Relaxed structures: In2O3

In In2O3, a fraction x of the In atoms was replaced by Ga. Every composition used one cell of 20 atoms with 8 of these sites, and the atoms and the lattice relaxed.

In5Ga3O12 (P1), relaxed in PBE (VASP):
20
Lattice="7.862 -0.0077 -0.0701 -0.0053 5.3727 -0.003 -0.0493 -0.003 5.486" pbc="T T T"
In 0.877 4.019 0.099
In 3.024 1.355 0.169
O 6.572 3.358 0.335
O 5.101 0.444 0.744
O 0.076 0.303 1.335
O 4.076 2.915 1.402
O 1.145 3.135 2.105
O 2.689 0.683 2.289
In 6.803 4.078 2.454
Ga 4.769 1.358 2.616
Ga 0.84 1.326 2.835
In 2.982 4 2.904
O 6.577 2.025 3.082
O 5.067 4.937 3.465
O 0.063 5.193 3.974
O 4.072 2.44 4.141
O 1.163 2.079 4.715
O 2.801 4.674 5.01
In 6.79 1.291 5.179
Ga 4.724 4.015 5.348

InGaO3 (Pna21), relaxed in PBE (VASP):
{"group": "Pna2_1", "cell": {"a": 5.419, "b": 5.305, "c": 7.724}, "sites": [["Ga", "4a", 0.0137, 0.5006, 0.8926], ["In", "4a", 0.0428, 0.008, 0.6273], ["O", "4a", 0.0667, 0.3816, 0.1536], ["O", "4a", 0.1476, 0.8323, 0.3501], ["O", "4a", 0.2308, 0.7954, 0.9764]]}

InGa3O6 (Pc), relaxed in PBE (VASP):
{"group": "Pc", "cell": {"a": 5.198, "b": 5.314, "c": 9.215, "beta": 124.23}, "sites": [["Ga", "2a", 0.358, 0.233, 0.1104], ["Ga", "2a", 0.6417, 0.2837, 0.8874], ["Ga", "2a", 0.8613, 0.2739, 0.6109], ["In", "2a", 0.12, 0.2119, 0.3748], ["O", "2a", 0.0433, 0.4999, 0.0073], ["O", "2a", 0.2408, 0.1762, 0.8469], ["O", "2a", 0.4771, 0.3442, 0.344], ["O", "2a", 0.5661, 0.1302, 0.6638], ["O", "2a", 0.7324, 0.3764, 0.1387], ["O", "2a", 0.9593, 0.0168, 0.0158]]}
